Relaxed structures: Hf4Zr3N8

In Hf4Zr3N8, one Zr atom in 6 (site 2 of 2) was replaced by Sc, Mo or W. All runs used one cell of 30 atoms, in which the atoms and the lattice relaxed.

Hf4Zr3N8 (C2/m), relaxed in HSE06:
{"group": "C2/m", "cell": {"a": 9.035, "b": 9.038, "c": 6.385, "beta": 134.94}, "sites": [["Hf", "2a", 0, 0, 0], ["Hf", "2c", 0, 0, 0.5], ["Hf", "4e", 0.25, 0.25, 0], ["N", "4g", 0, 0.2401, 0], ["N", "4h", 0, 0.2475, 0.5], ["N", "4i", 0.2377, 0, 0.4791], ["N", "4i", 0.2388, 0, 0.9967], ["Zr", "2d", 0, 0.5, 0.5], ["Zr", "4f", 0.25, 0.25, 0.5]]}

Sc substituting for Zr (site 2 of 2) in Hf4Zr3N8 (C2/m), 1 in 6, relaxed in r2SCAN:
30
Lattice="0.012 -4.5269 4.5284 0.0101 4.522 4.5235 -9.0409 0.0019 -0.0007" pbc="T T T"
N -2.175 0.001 0.019
Hf 0 0 0
N -0.012 -0.003 2.162
Zr -4.514 -2.262 2.264
Zr 0.006 -2.263 2.264
N -2.244 -2.238 2.265
Zr -6.786 0 2.263
Hf -2.239 0.003 2.265
N -2.232 2.239 2.262
Zr -4.515 2.262 2.261
Sc 0.005 2.261 2.262
N -4.494 0.005 2.358
N 0.012 -2.36 4.526
Hf -6.783 -2.262 4.529
Hf -2.234 -2.262 4.53
N -4.509 -2.173 4.533
N -6.687 -0.002 4.544
Hf -4.509 -0.001 4.526
N -2.332 -0.001 4.507
N -4.51 2.17 4.518
Hf -6.784 2.259 4.521
Hf -2.236 2.259 4.522
N 0.01 2.355 4.526
N -4.525 -0.008 6.693
N -6.787 -2.242 6.789
Hf -6.78 -0.006 6.786
Zr -2.233 -0.003 6.788
N -6.775 2.235 6.786
N -9.007 0 6.889
N -6.844 -0.004 9.032

Sc substituting for Zr (site 2 of 2) in Hf4Zr3N8 (C2/m), 1 in 6, relaxed in PBEsol:
30
Lattice="0.0109 -4.498 4.4993 0.0094 4.4933 4.4946 -8.9874 0.0014 0.001" pbc="T T T"
N -2.172 0.001 0.016
Hf 0 0 0
Zr 0.005 -2.249 2.25
Zr -6.747 0 2.25
N -0.009 -0.002 2.158
Zr -4.489 2.247 2.248
N -2.219 2.229 2.248
Sc 0.005 2.247 2.247
Zr -4.488 -2.248 2.25
N -2.233 -2.229 2.25
N -4.471 0.004 2.334
Hf -2.227 0.003 2.25
N 0.011 -2.336 4.498
Hf -6.744 -2.248 4.501
N -4.483 -2.169 4.504
Hf -2.222 -2.248 4.501
N -6.658 -0.002 4.513
Hf -4.484 -0.002 4.497
N -2.309 -0.001 4.482
Hf -6.745 2.245 4.493
N -4.484 2.165 4.491
Hf -2.223 2.245 4.493
N 0.01 2.331 4.496
N -6.748 -2.232 6.747
Hf -6.741 -0.006 6.745
N -4.496 -0.008 6.661
Zr -2.22 -0.004 6.745
N -6.734 2.225 6.745
N -8.958 -0.002 6.837
N -6.795 -0.004 8.979

Sc substituting for Zr (site 2 of 2) in Hf4Zr3N8 (C2/m), 1 in 6, relaxed in HSE06:
30
Lattice="0.01 -4.5167 4.5183 0.0085 4.5127 4.5143 -9.0205 0.0015 0.0029" pbc="T T T"
N -2.173 0.001 0.016
Hf 0 0 0
N -0.007 -0.003 2.16
Zr -4.505 -2.258 2.261
Zr 0.005 -2.258 2.259
N -2.236 -2.237 2.261
Zr -6.767 -0.003 2.261
Hf -2.239 0.001 2.261
N -2.227 2.239 2.258
Zr -4.506 2.257 2.259
Sc 0.004 2.256 2.257
N -4.49 0.008 2.351
N 0.01 -2.353 4.515
Hf -6.764 -2.258 4.519
Hf -2.236 -2.257 4.518
N -4.5 -2.171 4.528
N -6.673 -0.002 4.533
Hf -4.501 -0.001 4.518
N -2.329 -0.001 4.503
N -4.502 2.169 4.508
Hf -6.766 2.255 4.517
Hf -2.238 2.255 4.517
N 0.009 2.349 4.517
N -4.512 -0.01 6.684
N -6.775 -2.241 6.777
Hf -6.763 -0.003 6.775
Zr -2.235 0 6.775
N -6.766 2.234 6.775
N -8.995 0.001 6.876
N -6.829 -0.004 9.02

Mo substituting for Zr (site 2 of 2) in Hf4Zr3N8 (C2/m), 1 in 6, relaxed in r2SCAN:
30
Lattice="0.0091 -4.5308 4.5335 0.0137 4.4937 4.4963 -8.9985 -0.0046 -0.0014" pbc="T T T"
N -2.148 -0.003 0.018
Hf 0 0 0
N -0.015 -0.01 2.184
Zr -4.492 2.245 2.247
N -2.24 2.217 2.247
Mo 0.007 2.247 2.248
Zr -4.495 -2.268 2.266
Zr 0.005 -2.265 2.267
N -2.233 -2.245 2.265
Zr -6.772 0.008 2.266
N -4.475 -0.006 2.349
Hf -2.219 0.004 2.263
Hf -6.771 -2.267 4.544
Hf -2.211 -2.267 4.542
N 0.009 -2.343 4.524
N -4.489 -2.189 4.529
N -6.67 -0.021 4.535
Hf -4.488 -0.021 4.514
N -2.306 -0.021 4.493
N -4.487 2.147 4.499
Hf -6.765 2.225 4.487
Hf -2.205 2.225 4.485
N -8.984 2.301 4.505
N -4.501 -0.036 6.68
N -6.735 -2.259 6.782
N -8.961 -0.032 6.845
Hf -6.757 -0.046 6.765
Zr -2.204 -0.05 6.762
N -6.743 2.203 6.763
N -6.828 -0.038 9.01

Mo substituting for Zr (site 2 of 2) in Hf4Zr3N8 (C2/m), 1 in 6, relaxed in PBEsol:
30
Lattice="0.0086 -4.5003 4.5029 0.0118 4.4616 4.4642 -8.9439 -0.0032 0.0008" pbc="T T T"
N -2.145 -0.002 0.016
Hf 0 0 0
Hf -2.212 0.001 2.248
N -0.011 0.006 2.184
Zr -4.466 2.229 2.232
N -2.215 2.208 2.231
Mo 0.006 2.231 2.232
Zr -4.468 -2.252 2.252
Zr 0.004 -2.25 2.251
N -2.221 -2.233 2.251
Zr -6.724 0.004 2.251
N -4.45 -0.007 2.322
Hf -6.722 -2.253 4.51
Hf -2.205 -2.253 4.507
N 0.009 -2.313 4.508
N -4.463 -2.185 4.498
N -6.641 -0.021 4.501
Hf -4.462 -0.021 4.484
N -2.282 -0.021 4.466
N -4.461 2.143 4.47
Hf -6.718 2.211 4.46
Hf -2.202 2.211 4.458
N 0.012 2.275 4.459
N -4.473 -0.035 6.646
N -6.708 -2.25 6.736
Hf -6.711 -0.043 6.72
Zr -2.199 -0.046 6.717
N -6.702 2.191 6.717
N -8.912 -0.048 6.784
N -6.779 -0.04 8.952

Mo substituting for Zr (site 2 of 2) in Hf4Zr3N8 (C2/m), 1 in 6, relaxed in HSE06:
30
Lattice="0.0072 -4.5242 4.5269 0.012 4.4837 4.4864 -8.9655 -0.0048 0.002" pbc="T T T"
N -2.141 -0.003 0.015
Hf 0 0 0
N -0.01 -0.023 2.182
Zr -4.477 2.239 2.244
N -2.237 2.217 2.242
Mo 0.006 2.242 2.243
Zr -4.479 -2.264 2.264
Zr 0.004 -2.262 2.263
N -2.226 -2.246 2.263
Zr -6.755 0.01 2.266
N -4.465 -0.006 2.344
Hf -2.205 0.005 2.262
Hf -6.754 -2.264 4.541
Hf -2.198 -2.263 4.538
N 0.007 -2.339 4.504
N -4.474 -2.188 4.524
N -6.649 -0.023 4.525
Hf -4.473 -0.023 4.508
N -2.297 -0.023 4.49
N -4.472 2.143 4.491
Hf -6.749 2.218 4.478
Hf -2.193 2.219 4.474
N -8.953 2.293 4.512
Zr -2.192 -0.055 6.75
N -4.482 -0.04 6.671
N -6.709 -2.262 6.773
Hf -6.741 -0.051 6.754
N -8.936 -0.022 6.833
N -6.72 2.201 6.752
N -6.806 -0.042 9.001

W substituting for Zr (site 2 of 2) in Hf4Zr3N8 (C2/m), 1 in 6, relaxed in r2SCAN:
30
Lattice="0.0097 -4.5261 4.529 0.0125 4.4881 4.4911 -8.9964 -0.0028 -0.0009" pbc="T T T"
N -2.147 -0.003 0.019
Hf 0 0 0
N -0.015 0.025 2.191
Zr -4.492 2.243 2.245
N -2.219 2.214 2.245
W 0.006 2.244 2.246
Zr -4.493 -2.264 2.264
Zr 0.005 -2.263 2.265
N -2.235 -2.241 2.263
Zr -6.761 0.007 2.263
N -4.473 -0.008 2.344
Hf -2.229 0.001 2.261
Hf -6.757 -2.266 4.536
Hf -2.221 -2.265 4.535
N -4.488 -2.189 4.522
N -6.665 -0.02 4.531
Hf -4.487 -0.02 4.51
N -2.309 -0.02 4.488
N -4.486 2.148 4.497
Hf -6.753 2.225 4.485
Hf -2.217 2.225 4.483
N 0.013 2.294 4.468
N 0.01 -2.332 4.553
N -4.501 -0.033 6.675
N -6.755 -2.255 6.775
N -8.959 -0.066 6.828
Hf -6.745 -0.042 6.759
Zr -2.213 -0.048 6.756
N -6.739 2.2 6.756
N -6.828 -0.038 9

W substituting for Zr (site 2 of 2) in Hf4Zr3N8 (C2/m), 1 in 6, relaxed in PBEsol:
30
Lattice="0.0092 -4.4968 4.4994 0.0107 4.4595 4.4622 -8.9411 -0.0016 0.0013" pbc="T T T"
N -2.145 -0.002 0.017
Hf 0 0 0
N -2.223 -2.23 2.249
Zr 0.005 -2.248 2.25
Zr -6.714 0.003 2.248
Hf -2.221 -0.001 2.246
N -0.012 0.036 2.191
Zr -4.465 2.229 2.232
N -2.197 2.207 2.231
W 0.005 2.23 2.231
Zr -4.466 -2.249 2.25
N -4.449 -0.008 2.318
N 0.011 2.266 4.428
Hf -6.709 -2.252 4.503
Hf -2.214 -2.252 4.502
N 0.009 -2.304 4.533
N -4.461 -2.185 4.493
N -6.636 -0.019 4.5
Hf -4.461 -0.019 4.481
N -2.285 -0.019 4.463
N -4.46 2.146 4.47
Hf -6.707 2.213 4.461
Hf -2.212 2.213 4.459
N -4.472 -0.03 6.645
N -6.724 -2.246 6.732
Hf -6.701 -0.038 6.717
Zr -2.208 -0.042 6.714
N -6.698 2.191 6.714
N -8.91 -0.075 6.772
N -6.776 -0.037 8.946

W substituting for Zr (site 2 of 2) in Hf4Zr3N8 (C2/m), 1 in 6, relaxed in HSE06:
30
Lattice="0.0077 -4.5154 4.5183 0.0111 4.4773 4.4803 -8.9732 -0.0034 0.0025" pbc="T T T"
N -2.141 -0.003 0.016
Hf 0 0 0
N -0.011 0.021 2.189
Zr -4.481 2.237 2.241
N -2.22 2.213 2.24
W 0.006 2.239 2.24
Zr -4.483 -2.259 2.26
Zr 0.004 -2.258 2.259
N -2.227 -2.24 2.258
Zr -6.746 0.009 2.261
N -4.467 -0.007 2.337
Hf -2.223 0.003 2.257
Hf -6.742 -2.261 4.529
Hf -2.216 -2.26 4.527
N 0.008 -2.324 4.538
N -4.478 -2.186 4.514
N -6.65 -0.021 4.519
Hf -4.477 -0.021 4.501
N -2.305 -0.021 4.482
N -4.476 2.145 4.487
Hf -6.738 2.219 4.475
Hf -2.213 2.22 4.472
N 0.011 2.286 4.461
Zr -2.209 -0.05 6.741
Hf -6.732 -0.045 6.744
N -4.487 -0.034 6.664
N -6.727 2.198 6.743
N -6.734 -2.254 6.761
N -8.943 -0.062 6.812
N -6.814 -0.039 8.985
